SnGeZrF8 (Cm)

SnGeZrF8 was built from Ge2ZrF8 (C2/m) by replacing 50% of the Ge by Sn in an ordered pattern.

How was it computed?
The geometry is from rev-vdW-DF2 (Quantum ESPRESSO, 60 Ry cutoff) under symmetry constraints. Single-point runs followed with the hybrid HSE06 (VASP) and the hybrid r2SCAN0 (VASP).

Computing times, on virtual CPUs of a shared Intel Xeon server
Method | k-points | One run
rev-vdW-DF2 (Quantum ESPRESSO) | 5×5×5 | 2.5 min on 8 CPUs
r2SCAN+rVV10 (VASP) | 5×5×5 | not given
r2SCAN-L (VASP) | 5×5×5 | not given
r2SCAN0 (VASP) | 3×3×3 | not given
HSE06 (VASP) | 3×3×3 | not given
One run is the wall time to compute the 11-atom cell from scratch, at fixed geometry with those k-points, plus any analysis of its bands, orbitals and charges, which differs between methods. Semilocal runs correct the energies, forces and stresses of HSE06 (VASP) for a coarse k-mesh, and a single run's time leaves them out.

The r2SCAN0 k-mesh misses a band edge, which was reached by a step of 0.27 eV along the rev-vdW-DF2 bands. r2SCAN0 is a global hybrid on r2SCAN. r2SCAN0 typically makes a semiconductor's gap 0.7 eV too wide. The HSE06 k-mesh is coarse, which can put its gap about 0.05 eV off.

Where are the atoms?
Monoclinic, Cm (No. 8), with a = 9.921 Å, b = 7.501 Å, c = 5.146 Å, β = 107.4°
F 2a (0.867, 0, 0.225), 2a (0.122, 0, 0.745), 2a (0.582, 0, 0.871), 2a (0.394, 0, 0.114), 4b (0.379, 0.307, 0.766), 4b (0.125, 0.192, 0.228)
Sn 2a (0.658, 0, 0.327)
Ge 2a (0.365, 0, 0.735)
Zr 2a (0.005, 0, 0.995)

Zr has 6 F at 1.98 to 2.06 Å; Sn has 5 F at 2.23 to 2.51 Å; Ge has 5 F at 1.88 to 2.42 Å.

What does the calculation predict?
Property | Method and value
Band gap (eV) | rev-vdW-DF2 gives 4.17, HSE06 gives 5.38, r2SCAN0 gives 6.41
Formation energy (eV/atom) | rev-vdW-DF2 gives −2.947
Volume per atom (Å³) | rev-vdW-DF2 gives 16.60
Harmonic-mean hole mass (m_e) | rev-vdW-DF2 gives 1.38, HSE06 gives 1.38

In rev-vdW-DF2 the gap is indirect; the valence edge is mainly F p and Sn s; the conduction edge is mainly Sn p and Zr d.

What is known of its stability?
Its rev-vdW-DF2 energy of mixing from Ge2ZrF8 and Sn2ZrF8 in the C2/m structure is −3 meV/atom.